Relaxed structures: Ti5Sn

In Ti5Sn, every Sn atom was replaced by Si, Ga or Pb. Each began in the structure of Ti5Sn, and the atoms and the lattice relaxed within its symmetry.

Ti5Sn (Cmmm), relaxed in r2SCAN (our DFT code):
{"group": "Cmmm", "cell": {"a": 4.059, "b": 13.173, "c": 3.994}, "sites": [["Sn", "2c", 0, 0.5, 0.5], ["Ti", "2a", 0, 0, 0], ["Ti", "4i", 0, 0.3292, 0], ["Ti", "4j", 0, 0.1735, 0.5]]}

Ti5Sn (Cmmm), relaxed in PBEsol (our DFT code):
{"group": "Cmmm", "cell": {"a": 4.011, "b": 12.979, "c": 3.974}, "sites": [["Sn", "2c", 0, 0.5, 0.5], ["Ti", "2a", 0, 0, 0], ["Ti", "4i", 0, 0.3291, 0], ["Ti", "4j", 0, 0.1726, 0.5]]}

Ti5Sn (Cmmm), relaxed in SOGGA11 (VASP):
{"group": "Cmmm", "cell": {"a": 4.132, "b": 13.354, "c": 4.084}, "sites": [["Sn", "2c", 0, 0.5, 0.5], ["Ti", "2a", 0, 0, 0], ["Ti", "4i", 0, 0.3287, 0], ["Ti", "4j", 0, 0.1733, 0.5]]}

Ti5Sn (Cmmm), relaxed in r2SCAN+SOC (our DFT code):
{"group": "Cmmm", "cell": {"a": 4.059, "b": 13.183, "c": 3.989}, "sites": [["Sn", "2c", 0, 0.5, 0.5], ["Ti", "2a", 0, 0, 0], ["Ti", "4i", 0, 0.3293, 0], ["Ti", "4j", 0, 0.1736, 0.5]]}

Ti5Sn (Cmmm), relaxed in HISS (our DFT code):
{"group": "Cmmm", "cell": {"a": 4.075, "b": 13.135, "c": 3.957}, "sites": [["Sn", "2c", 0, 0.5, 0.5], ["Ti", "2a", 0, 0, 0], ["Ti", "4i", 0, 0.3282, 0], ["Ti", "4j", 0, 0.1778, 0.5]]}

Ti5Sn (Cmmm), relaxed in HSE06 (our DFT code):
{"group": "Cmmm", "cell": {"a": 4.061, "b": 13.149, "c": 3.976}, "sites": [["Sn", "2c", 0, 0.5, 0.5], ["Ti", "2a", 0, 0, 0], ["Ti", "4i", 0, 0.3286, 0], ["Ti", "4j", 0, 0.1755, 0.5]]}

Ti5Si (Cmmm), relaxed in r2SCAN (our DFT code):
{"group": "Cmmm", "cell": {"a": 3.907, "b": 12.971, "c": 3.817}, "sites": [["Si", "2c", 0, 0.5, 0.5], ["Ti", "2a", 0, 0, 0], ["Ti", "4i", 0, 0.3427, 0], ["Ti", "4j", 0, 0.167, 0.5]]}

Ti5Si (Cmmm), relaxed in PBEsol (our DFT code) (doubtful: it relaxed to a cell whose proportions differ from the given one's by over 8%):
{"group": "Cmmm", "cell": {"a": 3.917, "b": 12.178, "c": 3.921}, "sites": [["Si", "2c", 0, 0.5, 0.5], ["Ti", "2a", 0, 0, 0], ["Ti", "4i", 0, 0.3385, 0], ["Ti", "4j", 0, 0.1607, 0.5]]}

Ti5Si (Cmmm), relaxed in SOGGA11 (VASP):
{"group": "Cmmm", "cell": {"a": 4.0, "b": 13.148, "c": 3.9}, "sites": [["Si", "2c", 0, 0.5, 0.5], ["Ti", "2a", 0, 0, 0], ["Ti", "4i", 0, 0.3402, 0], ["Ti", "4j", 0, 0.1681, 0.5]]}

Ti5Si (Cmmm), relaxed in r2SCAN+SOC (our DFT code):
{"group": "Cmmm", "cell": {"a": 3.908, "b": 12.982, "c": 3.813}, "sites": [["Si", "2c", 0, 0.5, 0.5], ["Ti", "2a", 0, 0, 0], ["Ti", "4i", 0, 0.3427, 0], ["Ti", "4j", 0, 0.1673, 0.5]]}

Ti5Si (Cmmm), relaxed in HSE06 (our DFT code):
{"group": "Cmmm", "cell": {"a": 3.918, "b": 12.985, "c": 3.788}, "sites": [["Si", "2c", 0, 0.5, 0.5], ["Ti", "2a", 0, 0, 0], ["Ti", "4i", 0, 0.3432, 0], ["Ti", "4j", 0, 0.1695, 0.5]]}

Ti5Ga (Cmmm), relaxed in r2SCAN (our DFT code):
{"group": "Cmmm", "cell": {"a": 4.029, "b": 12.296, "c": 4.01}, "sites": [["Ga", "2c", 0, 0.5, 0.5], ["Ti", "2a", 0, 0, 0], ["Ti", "4i", 0, 0.3345, 0], ["Ti", "4j", 0, 0.1648, 0.5]]}

Ti5Ga (Cmmm), relaxed in SOGGA11 (VASP):
{"group": "Cmmm", "cell": {"a": 4.103, "b": 12.526, "c": 4.088}, "sites": [["Ga", "2c", 0, 0.5, 0.5], ["Ti", "2a", 0, 0, 0], ["Ti", "4i", 0, 0.3341, 0], ["Ti", "4j", 0, 0.1653, 0.5]]}

Ti5Ga (Cmmm), relaxed in r2SCAN+SOC (our DFT code):
{"group": "Cmmm", "cell": {"a": 4.03, "b": 12.299, "c": 4.007}, "sites": [["Ga", "2c", 0, 0.5, 0.5], ["Ti", "2a", 0, 0, 0], ["Ti", "4i", 0, 0.3346, 0], ["Ti", "4j", 0, 0.1648, 0.5]]}

Ti5Ga (Cmmm), relaxed in HISS (our DFT code):
{"group": "Cmmm", "cell": {"a": 4.039, "b": 12.184, "c": 4.019}, "sites": [["Ga", "2c", 0, 0.5, 0.5], ["Ti", "2a", 0, 0, 0], ["Ti", "4i", 0, 0.3325, 0], ["Ti", "4j", 0, 0.1656, 0.5]]}

Ti5Ga (Cmmm), relaxed in HSE06 (our DFT code):
{"group": "Cmmm", "cell": {"a": 4.045, "b": 12.226, "c": 4.02}, "sites": [["Ga", "2c", 0, 0.5, 0.5], ["Ti", "2a", 0, 0, 0], ["Ti", "4i", 0, 0.3331, 0], ["Ti", "4j", 0, 0.1662, 0.5]]}

Ti5Pb (Cmmm), relaxed in r2SCAN (our DFT code):
{"group": "Cmmm", "cell": {"a": 4.097, "b": 13.226, "c": 4.033}, "sites": [["Pb", "2c", 0, 0.5, 0.5], ["Ti", "2a", 0, 0, 0], ["Ti", "4i", 0, 0.3267, 0], ["Ti", "4j", 0, 0.1754, 0.5]]}

Ti5Pb (Cmmm), relaxed in SOGGA11 (VASP):
{"group": "Cmmm", "cell": {"a": 4.157, "b": 13.393, "c": 4.11}, "sites": [["Pb", "2c", 0, 0.5, 0.5], ["Ti", "2a", 0, 0, 0], ["Ti", "4i", 0, 0.327, 0], ["Ti", "4j", 0, 0.1747, 0.5]]}

Ti5Pb (Cmmm), relaxed in r2SCAN+SOC (our DFT code):
{"group": "Cmmm", "cell": {"a": 4.096, "b": 13.215, "c": 4.025}, "sites": [["Pb", "2c", 0, 0.5, 0.5], ["Ti", "2a", 0, 0, 0], ["Ti", "4i", 0, 0.3269, 0], ["Ti", "4j", 0, 0.1753, 0.5]]}

Ti5Pb (Cmmm), relaxed in HSE06 (our DFT code):
{"group": "Cmmm", "cell": {"a": 4.095, "b": 13.195, "c": 4.022}, "sites": [["Pb", "2c", 0, 0.5, 0.5], ["Ti", "2a", 0, 0, 0], ["Ti", "4i", 0, 0.3261, 0], ["Ti", "4j", 0, 0.1776, 0.5]]}

Ti5Ga (Cmmm), held on the lattice of Ti5Sn, relaxed in r2SCAN (our DFT code):
{"group": "Cmmm", "cell": {"a": 4.058, "b": 13.176, "c": 3.994}, "sites": [["Ga", "2c", 0, 0.5, 0.5], ["Ti", "2a", 0, 0, 0], ["Ti", "4i", 0, 0.3368, 0], ["Ti", "4j", 0, 0.1697, 0.5]]}

Ti5Ga (Cmmm), held on the lattice of Ti5Sn, relaxed in PBEsol (our DFT code):
{"group": "Cmmm", "cell": {"a": 4.011, "b": 12.979, "c": 3.974}, "sites": [["Ga", "2c", 0, 0.5, 0.5], ["Ti", "2a", 0, 0, 0], ["Ti", "4i", 0, 0.3365, 0], ["Ti", "4j", 0, 0.1686, 0.5]]}

Ti5Ga (Cmmm), held on the lattice of Ti5Sn, relaxed in SOGGA11 (VASP):
{"group": "Cmmm", "cell": {"a": 4.132, "b": 13.354, "c": 4.084}, "sites": [["Ga", "2c", 0, 0.5, 0.5], ["Ti", "2a", 0, 0, 0], ["Ti", "4i", 0, 0.3352, 0], ["Ti", "4j", 0, 0.1699, 0.5]]}

Ti5Ga (Cmmm), held on the lattice of Ti5Sn, relaxed in r2SCAN+SOC (our DFT code):
{"group": "Cmmm", "cell": {"a": 4.06, "b": 13.181, "c": 3.989}, "sites": [["Ga", "2c", 0, 0.5, 0.5], ["Ti", "2a", 0, 0, 0], ["Ti", "4i", 0, 0.337, 0], ["Ti", "4j", 0, 0.1699, 0.5]]}

Ti5Ga (Cmmm), held on the lattice of Ti5Sn, relaxed in HSE06 (our DFT code):
{"group": "Cmmm", "cell": {"a": 4.061, "b": 13.147, "c": 3.976}, "sites": [["Ga", "2c", 0, 0.5, 0.5], ["Ti", "2a", 0, 0, 0], ["Ti", "4i", 0, 0.3349, 0], ["Ti", "4j", 0, 0.1726, 0.5]]}
